Relaxed structures: HfZrGe2

One point defect at a time was put into HfZrGe2: Zr vacancy; Hf-on-Zr antisite; Zr-on-Hf antisite. The perfect cell has 28 atoms. Its lattice was held, and the atoms relaxed.

HfZrGe2 (R-3m), relaxed in PBEsol:
{"group": "R-3m", "cell": {"a": 3.821, "c": 18.584}, "sites": [["Ge", "6c", 0, 0, 0.2508], ["Hf", "3a", 0, 0, 0], ["Zr", "3b", 0, 0, 0.5]]}

A neutral Zr vacancy in HfZrGe2 (R-3m), 28-atom cell, relaxed in r2SCAN:
{"group": "R-3", "cell": {"a": 10.196, "c": 18.815}, "sites": [["Ge", "6c", 0, 0, 0.2514], ["Ge", "18f", 0.0453, 0.8165, 0.4177], ["Ge", "18f", 0.0471, 0.8091, 0.9176], ["Hf", "3a", 0, 0, 0], ["Hf", "18f", 0.0478, 0.8099, 0.6666], ["Zr", "18f", 0.0483, 0.8091, 0.1669]]}

A neutral Zr vacancy in HfZrGe2 (R-3m), 28-atom cell, relaxed in PBEsol:
{"group": "R-3", "cell": {"a": 10.108, "c": 18.584}, "sites": [["Ge", "6c", 0, 0, 0.2488], ["Ge", "18f", 0.0424, 0.2218, 0.9192], ["Ge", "18f", 0.0478, 0.2381, 0.4173], ["Hf", "3b", 0, 0, 0.5], ["Hf", "18f", 0.0457, 0.2392, 0.1678], ["Zr", "18f", 0.0488, 0.2391, 0.6674]]}

A neutral Hf-on-Zr antisite in HfZrGe2 (R-3m), 28-atom cell, relaxed in r2SCAN:
{"group": "R-3", "cell": {"a": 10.196, "c": 18.815}, "sites": [["Ge", "6c", 0, 0, 0.251], ["Ge", "18f", 0.047, 0.8105, 0.416], ["Ge", "18f", 0.0478, 0.8097, 0.9177], ["Hf", "3a", 0, 0, 0], ["Hf", "3b", 0, 0, 0.5], ["Hf", "18f", 0.0469, 0.8087, 0.6669], ["Zr", "18f", 0.0479, 0.8096, 0.1667]]}

A neutral Hf-on-Zr antisite in HfZrGe2 (R-3m), 28-atom cell, relaxed in PBEsol:
{"group": "R-3", "cell": {"a": 10.108, "c": 18.584}, "sites": [["Ge", "6c", 0, 0, 0.2492], ["Ge", "18f", 0.0471, 0.2368, 0.9161], ["Ge", "18f", 0.0478, 0.2382, 0.4175], ["Hf", "3a", 0, 0, 0], ["Hf", "3b", 0, 0, 0.5], ["Hf", "18f", 0.047, 0.2383, 0.1669], ["Zr", "18f", 0.0478, 0.2383, 0.6667]]}

A neutral Zr-on-Hf antisite in HfZrGe2 (R-3m), 28-atom cell, relaxed in r2SCAN:
{"group": "R-3", "cell": {"a": 10.196, "c": 18.815}, "sites": [["Ge", "6c", 0, 0, 0.251], ["Ge", "18f", 0.0474, 0.8094, 0.4156], ["Ge", "18f", 0.0482, 0.8086, 0.9174], ["Hf", "18f", 0.0474, 0.8095, 0.6666], ["Zr", "3a", 0, 0, 0], ["Zr", "3b", 0, 0, 0.5], ["Zr", "18f", 0.0483, 0.8103, 0.1665]]}

A neutral Zr-on-Hf antisite in HfZrGe2 (R-3m), 28-atom cell, relaxed in PBEsol:
{"group": "R-3", "cell": {"a": 10.108, "c": 18.584}, "sites": [["Ge", "6c", 0, 0, 0.2508], ["Ge", "18f", 0.0474, 0.238, 0.4158], ["Ge", "18f", 0.0481, 0.2393, 0.9172], ["Hf", "18f", 0.0474, 0.2379, 0.6666], ["Zr", "3a", 0, 0, 0], ["Zr", "3b", 0, 0, 0.5], ["Zr", "18f", 0.0482, 0.238, 0.1665]]}
